Relaxed structures: GaAl5P3As3

One point defect at a time was put into GaAl5P3As3: Al vacancy (site 2 of 5); P vacancy (site 2 of 3); P interstitial. The perfect cell has 24 atoms. Its lattice was held, and the atoms relaxed.

A neutral Al vacancy (site 2 of 5) in GaAl5P3As3 (Pm), 24-atom cell, relaxed in r2SCAN (VASP):
23
Lattice="6.8218 -3.9394 -0.0018 -6.8218 -3.9394 0.0018 0.0026 3.9394 -9.6478" pbc="T T T"
Al 3.375 -1.97 -9.601
Al -6.77 0.006 -9.638
Al 0.052 -0.006 -9.64
Al 3.351 1.97 -9.595
As -1.14 -1.97 -8.789
P -4.546 0.01 -8.814
P 2.276 -0.01 -8.816
As -1.127 1.97 -8.821
Ga 2.255 -3.897 -6.412
Al 5.692 -1.97 -6.374
Ga 2.255 -0.042 -6.412
Al -1.117 -1.97 -6.319
P -5.661 -1.97 -5.689
P -2.286 -3.946 -5.641
P 1.141 -1.97 -5.598
P -2.286 0.006 -5.641
Al -2.29 -3.947 -3.28
Al -5.626 -1.97 -3.339
Al -2.29 0.008 -3.28
As 0.022 -3.968 -2.447
As -3.393 -1.97 -2.406
As 3.339 -1.97 -2.409
As 0.022 0.029 -2.447

A neutral Al vacancy (site 2 of 5) in GaAl5P3As3 (Pm), 24-atom cell, relaxed in PBEsol (VASP):
23
Lattice="6.8167 -3.9405 0.0021 -6.8167 -3.9405 -0.0021 -0.003 3.9405 -9.6467" pbc="T T T"
Al 3.36 -1.97 -9.586
Al 3.337 1.97 -9.607
As -1.125 -1.97 -8.839
P -4.552 0.006 -8.795
P 2.265 -0.006 -8.793
As -1.132 1.97 -8.81
Ga 2.243 -3.909 -6.388
Al 5.678 -1.97 -6.355
Ga 2.243 -0.032 -6.388
Al -1.124 -1.97 -6.335
P -5.668 -1.97 -5.659
P -2.296 -3.941 -5.631
P 1.134 -1.97 -5.563
P -2.296 0.001 -5.631
Al -2.27 -3.95 -3.253
Al -5.681 -1.97 -3.29
Al -2.27 0.01 -3.253
As 0.102 -3.8 -2.509
As 0.102 -0.141 -2.509
As -3.414 -1.97 -2.399
As 3.241 -1.97 -2.447
Al -6.756 -3.957 -0.036
Al 0.061 -3.924 -0.034

A neutral P vacancy (site 2 of 3) in GaAl5P3As3 (Pm), 24-atom cell, relaxed in r2SCAN (VASP):
23
Lattice="6.8218 -3.9394 -0.0018 -6.8218 -3.9394 0.0018 0.0026 3.9394 -9.6478" pbc="T T T"
Al -6.788 0 -9.624
Al -3.493 -1.965 -9.518
Al 3.329 -1.974 -9.52
As -1.144 -1.969 -8.788
P -4.575 0 -8.77
As -1.144 1.969 -8.788
Ga 2.365 0 -6.758
Ga 2.251 -3.939 -6.391
Al -1.112 -1.97 -6.332
Al 5.71 -1.969 -6.333
P -5.636 -2.022 -5.708
P 1.186 -1.917 -5.71
P -2.273 -3.939 -5.639
P -2.284 0 -5.607
Al -5.662 -1.996 -3.333
Al 1.16 -1.943 -3.334
Al -2.312 -3.939 -3.238
Al 4.532 -3.939 -3.238
As 0.023 -3.939 -2.485
As 0.008 0 -2.434
As -3.438 -1.956 -2.342
As 3.384 -1.984 -2.344
Al 0.025 -3.939 -0.019

A neutral P vacancy (site 2 of 3) in GaAl5P3As3 (Pm), 24-atom cell, relaxed in PBEsol (VASP):
23
Lattice="6.8167 -3.9405 0.0021 -6.8167 -3.9405 -0.0021 -0.003 3.9405 -9.6467" pbc="T T T"
Al -6.781 0 -9.621
Al 3.288 -1.926 -9.479
Al 3.288 1.926 -9.479
As -1.155 -1.969 -8.788
P -4.567 0 -8.767
As -1.155 1.969 -8.788
Ga 2.386 0 -6.787
Ga 2.248 -3.941 -6.394
Al -1.104 -1.968 -6.326
Al 5.713 -1.972 -6.324
P -5.612 -2.035 -5.732
P 1.204 -1.905 -5.73
P -2.274 -3.94 -5.639
P -2.288 0 -5.609
Al -5.652 -2.004 -3.351
Al 1.164 -1.936 -3.349
Al -2.33 -3.94 -3.226
Al 4.52 -3.94 -3.235
As 0.02 -3.94 -2.512
As 0.006 0 -2.435
As 3.372 -1.991 -2.316
As -3.444 -1.949 -2.319
Al 0.021 -3.94 -0.038

A neutral P interstitial in GaAl5P3As3 (Pm), 24-atom cell, relaxed in r2SCAN (VASP):
25
Lattice="6.8218 -3.9394 -0.0018 -6.8218 -3.9394 0.0018 0.0026 3.9394 -9.6478" pbc="T T T"
Al -3.421 -1.953 -9.63
Al -6.747 0 -9.639
Al -3.421 1.953 -9.63
As -1.116 -1.984 -8.799
P -4.535 0 -8.799
As -1.116 1.984 -8.799
P 3.141 0 -8.111
Ga 2.255 -3.939 -6.416
Al -1.188 -1.966 -6.352
Al 5.634 -1.973 -6.354
Ga 2.171 0 -6.074
P -2.276 -3.939 -5.598
P 1.073 -2.018 -5.583
P -5.749 -1.921 -5.581
P -2.313 0 -5.615
Al -2.277 -3.939 -3.329
Al 1.132 -5.893 -3.237
Al 1.132 -1.986 -3.237
Al -2.294 0 -3.246
As -0.072 -3.939 -2.508
As -3.392 -2.013 -2.446
As 3.43 -1.926 -2.447
As 0.001 0 -2.429
P 2.023 -3.939 -0.261
Al -0.225 -3.939 -0.108

A neutral P interstitial in GaAl5P3As3 (Pm), 24-atom cell, relaxed in PBEsol (VASP):
25
Lattice="6.8167 -3.9405 0.0021 -6.8167 -3.9405 -0.0021 -0.003 3.9405 -9.6467" pbc="T T T"
Al -3.409 -1.928 -9.61
Al -6.745 0 -9.636
Al -3.409 1.928 -9.61
As -1.104 -1.98 -8.781
P -4.542 0 -8.773
As -1.104 1.98 -8.781
P 3.161 0 -8.143
Ga 2.236 -3.94 -6.398
Al -1.207 -1.967 -6.336
Al 5.609 -1.973 -6.334
Ga 2.114 0 -6.122
P -2.329 -3.94 -5.646
P 1.056 -2.023 -5.576
P -5.761 -1.917 -5.578
P -2.334 0 -5.6
Al -2.278 -3.94 -3.369
Al 1.136 -5.895 -3.225
Al 4.512 -3.94 -3.227
Al 1.136 -1.986 -3.225
As -0.078 -3.94 -2.507
As -3.384 -2.028 -2.43
As 3.433 -1.913 -2.428
As -0.004 0 -2.424
P 2.074 -3.94 -0.371
Al -0.178 -3.941 -0.09
